W4Ta3Mo9 (Pm-3m)

This crystal was derived from WMo3 (Fm-3m) by replacing 25% of the Mo by Ta in an ordered pattern.

How was it computed?
We optimised the atoms and lattice with plane-wave r2SCAN in VASP, keeping the symmetry. For comparison we relaxed it with PBEsol (GPAW) and the machine-learned potential PET-OMat-S.

Computing times, on virtual CPUs of a shared AMD EPYC server
Method | k-points | One run
r2SCAN (VASP) | 5×5×5 | not given
PBEsol (GPAW) | 5×5×5 | 3.8 min on 4 CPUs
PET-OMat-S | n/a | under 1 s on 1 CPU
One run is the wall time to compute the 16-atom cell from scratch, at fixed geometry with those k-points, plus any analysis of its bands, orbitals and charges, which differs between methods.

In a related crystal, the refractive index at 589 nm still moved on a denser k-mesh. Optical values are for the mean permittivity over polarisations, from direct transitions, broadened by 0.1 eV or more, and lack excitons, local fields and phonons. They have a k-mesh of their own (8×8×8), which can leave them a few per cent off. Free electrons have Gaussian fillings of 0.2 eV here, and an assumed damping of 0.1 eV. In tests on known metals, the reflectance of orange or red light was typically 5 points off, but up to 30 in coloured ones such as copper and gold. In tests on known crystals, the index and extinction at 193 nm were typically 0.1 off, and at times 0.6.

What does the calculation predict?
Property | Method and value
Formation energy (eV/atom) | r2SCAN gives −0.111, PBEsol gives −0.109, PET-OMat-S gives −0.109
Volume per atom (Å³) | r2SCAN gives 16.11, PBEsol gives 15.75, PET-OMat-S gives 16.25
Reflectance at 589 nm (%) | r2SCAN gives 54.9, PBEsol gives 53.2
Refractive index at 589 nm | r2SCAN gives 3.55, PBEsol gives 3.33
Extinction coefficient at 193 nm | r2SCAN gives 3.44, PBEsol gives 2.95
Bulk modulus (GPa) | PET-OMat-S gives 254

It has no band gap in r2SCAN, and the states at the Fermi level are mainly Mo d.

What is known of its stability?
At 0 K, PET-OMat-S finds no imaginary vibration at the zone centre. Its r2SCAN energy of mixing from WMo3 and WTa3 in the Fm-3m structure is −101 meV/atom.

Where are the atoms?
data_W4Ta3Mo9
_symmetry_space_group_name_H-M 'Pm-3m'
_symmetry_Int_Tables_number 221
_cell_length_a 6.364
_cell_length_b 6.364
_cell_length_c 6.364
_cell_angle_alpha 90
_cell_angle_beta 90
_cell_angle_gamma 90
loop_
_atom_site_label
_atom_site_fract_x
_atom_site_fract_y
_atom_site_fract_z
Ta1 0 0.5 0.5
Mo1 0 0 0
Mo2 0.2486 0.2486 0.2486
W1 0 0 0.5
W2 0.5 0.5 0.5